Relaxed structures: BaCaAl4

One point defect at a time was put into BaCaAl4: Al-on-Ca antisite; Al interstitial. The perfect cell has 24 atoms. Its lattice was held, and the atoms relaxed.

BaCaAl4 (Pmmm), relaxed in PBE:
{"group": "Pmmm", "cell": {"a": 4.534, "b": 4.778, "c": 7.845}, "sites": [["Al", "2r", 0, 0.5, 0.3275], ["Al", "2t", 0.5, 0.5, 0.1624], ["Ba", "1d", 0.5, 0, 0.5], ["Ca", "1a", 0, 0, 0]]}

A neutral Al-on-Ca antisite in BaCaAl4 (Pmmm), 24-atom cell, relaxed in PBE:
24
Lattice="-4.778 0 -7.8448 4.7781 0 -7.8447 4.7781 -9.0679 0" pbc="T T T"
Al 2.383 -4.505 -13.128
Ba -0.003 -2.392 -12.28
Ba 4.775 -6.581 -11.857
Al -1.613 -0.075 -10.542
Al 1.608 -0.075 -10.542
Al 2.315 -4.582 -10.385
Al 2.23 -7.022 -9.185
Al 7.321 -7.022 -9.185
Al -1.538 -2.368 -9.151
Al 1.532 -2.368 -9.151
Ca -0.003 -4.854 -7.874
Ca 4.775 -4.84 -7.91
Ca 4.775 -8.856 -7.763
Al -0.003 -8.032 -7.279
Al 2.377 -6.772 -6.597
Al 7.174 -6.772 -6.597
Al -1.537 -2.296 -6.46
Al 1.531 -2.296 -6.46
Al -2.583 -0.03 -5.428
Al 2.577 -0.03 -5.428
Al 2.39 -4.505 -5.284
Ba 4.775 -6.902 -4.043
Ba -0.003 -2.026 -3.275
Al 2.458 -4.582 -2.54

A neutral Al interstitial in BaCaAl4 (Pmmm), 24-atom cell, relaxed in PBE:
25
Lattice="-4.778 0 -7.8448 4.7781 0 -7.8447 4.7781 -9.0679 0" pbc="T T T"
Al 2.461 -4.555 -12.973
Ba 4.813 -6.949 -11.698
Ba 0.146 -2.266 -10.906
Al -2.537 -0.03 -10.366
Al 7.476 -9.062 -10.289
Al 2.696 -4.54 -10.288
Al 2.434 -6.808 -9.058
Al 7.212 -6.795 -9.058
Al 3.315 -2.267 -8.972
Ca 0.121 -8.686 -7.792
Ca 4.899 -4.915 -7.792
Ca 4.657 -8.852 -7.688
Ca -0.122 -4.75 -7.689
Al 1.702 -2.267 -6.882
Al 7.226 -6.856 -6.458
Al 2.447 -6.747 -6.458
Al -2.533 -2.267 -6.431
Al 4.249 -2.266 -6.272
Al 2.522 -4.342 -5.282
Al 2.524 -0.193 -5.282
Al 2.46 -9.048 -5.129
Ba 0.006 -2.267 -4.071
Ba 4.813 -6.653 -3.854
Al 2.241 -4.504 -2.521
Al 1.666 -2.267 -1.142
